Crystal record: MgZn3SeTe3 (Amm2)

This crystal was built from HgZn3SeTe3 (Amm2; itself made from ZnTe by substitution) by replacing Hg by Mg.

Method
The geometry is from r2SCAN (VASP, 450 eV cutoff) under symmetry constraints. Single-point runs followed with the hybrid HSE06 (VASP). Values from PBEsol (VASP) and the machine-learned potential PET-OMat-S follow a separate relaxation.

Computing times, on virtual CPUs of a shared Intel Xeon server
Method | k-points | One run
r2SCAN (VASP) | 8×5×5 | not given
r2SCAN (GPAW) | 8×5×5 | 3.6 min on 8 CPUs
PBEsol (VASP) | 8×5×5 | not given
MS2 (GPAW) | 8×5×5 | 7.2 min on 6 CPUs
HSE06 (VASP) | 5×3×3 | not given
PET-OMat-S | n/a | under 1 s on 1 CPU
One run is the wall time to compute the 8-atom cell from scratch, at fixed geometry with those k-points, plus any analysis of its bands, orbitals and charges, which differs between methods.

Spin-orbit coupling is left out of the properties listed below, though the crystal holds Te.

Structure
The crystal is orthorhombic, Amm2 (No. 38), with a = 4.300 Å, b = 8.623 Å, c = 12.205 Å. Its sites are Zn 4d (0, 0.238, 0.4954), 2b (1/2, 0, 0.2580); Se 2a (0, 0, 0.3745); Te 4e (1/2, 0.243, 0.1215), 2a (0, 0, 0.8837); Mg 2b (1/2, 0, 0.7500). Mg has 4 Te at 2.70 to 2.71 Å.

Properties
Property | Method and value
Band gap (eV) | r2SCAN gives 1.17, HSE06 gives 1.63, PBEsol gives 0.61
Formation energy (eV/atom) | r2SCAN gives −0.703, PBEsol gives −0.517, PET-OMat-S gives −0.589
Volume per atom (Å³) | r2SCAN gives 28.29, PBEsol gives 27.81, PET-OMat-S gives 29.29
Bulk modulus (GPa) | PET-OMat-S gives 42
Harmonic-mean electron mass (m_e) | r2SCAN gives 0.128
Harmonic-mean hole mass (m_e) | r2SCAN gives 0.30

In r2SCAN the gap is direct; the valence edge is mainly Te p. TM in the program VASP has no result, as its relaxation didn't settle in 14 steps.

Stability
At 0 K, PBEsol finds no imaginary vibration at the zone centre.